Orthorhombic TaMoS2Se2 from first principles

The starting structure is that of MoSe2 (P6_3/mmc), with 1/2 of the Mo replaced by Ta and 1/2 of the Se replaced by S in one ordered arrangement.

The geometry is from r2SCAN+D3(BJ) (our DFT code, 500 eV cutoff) under symmetry constraints. Single-point runs followed with the hybrid HSE06+D3(BJ) (our DFT code) and SG4 (VASP). Values from rVV10 (our DFT code) follow a separate relaxation.

Computing times, on virtual CPUs of a shared AMD EPYC server
Method | k-points | One run
r2SCAN+D3(BJ) (our DFT code) | 9×5×3 | 2 min on 1 CPU
r2SCAN+D3(BJ) (VASP) | 9×5×3 | not given
rVV10 (our DFT code) | 9×5×3 | 78 s on 1 CPU
SG4 (VASP) | 9×5×3 | not given
r2SCAN+rVV10 (our DFT code) | 9×5×3 | 94 s on 1 CPU
HSE06+D3(BJ) (our DFT code) | 9×5×3 | 3 min on 6 CPUs
One run is the wall time to compute the 12-atom cell from scratch, at fixed geometry with those k-points, plus any analysis of its bands, orbitals and charges, which differs between methods.

The formation energy's elemental references include the S8 molecule. HSE06+D3(BJ) tends to make a metal's bands too wide and its moments too large, so a GGA is often nearer to measurement. SG4 is a GGA for solids, built on the semiclassical atom's expansion to fourth order. The density of states is a broadened average over interpolated bands, and can be 20% or more from the value at the Fermi level itself. The k-mesh alone can make changes of about 3% in the density of states, so its trend here is hardly resolved.

Formation energy (eV/atom): r2SCAN+D3(BJ) gives −0.995, rVV10 gives −0.853
Volume per atom (Å³): r2SCAN+D3(BJ) gives 20.16, rVV10 gives 20.89
Density of states within 0.4 eV of E_F (states/eV per atom): r2SCAN+D3(BJ) gives 0.47, HSE06+D3(BJ) gives 0.33, rVV10 gives 0.55, SG4 gives 0.52

It has no band gap in r2SCAN+D3(BJ), and the states at the Fermi level are mainly Mo d and Ta d. It has none in HSE06+D3(BJ) either.

The crystal is orthorhombic (Pmc21). Its primitive cell in fractional coordinates:
a, b, c = 3.321, 5.747, 12.677 Å; α, β, γ = 90°, 90°, 90°
S 0.5 0.1546 0.3665
S 0 0.3498 0.6316
S 0.5 0.8454 0.8665
S 0 0.6502 0.1316
Se 0 0.3525 0.8853
Se 0.5 0.1562 0.1171
Se 0 0.6475 0.3853
Se 0.5 0.8438 0.6171
Mo 0 0.3202 0.2494
Mo 0 0.6798 0.7494
Ta 0.5 0.1853 0.7502
Ta 0.5 0.8147 0.2502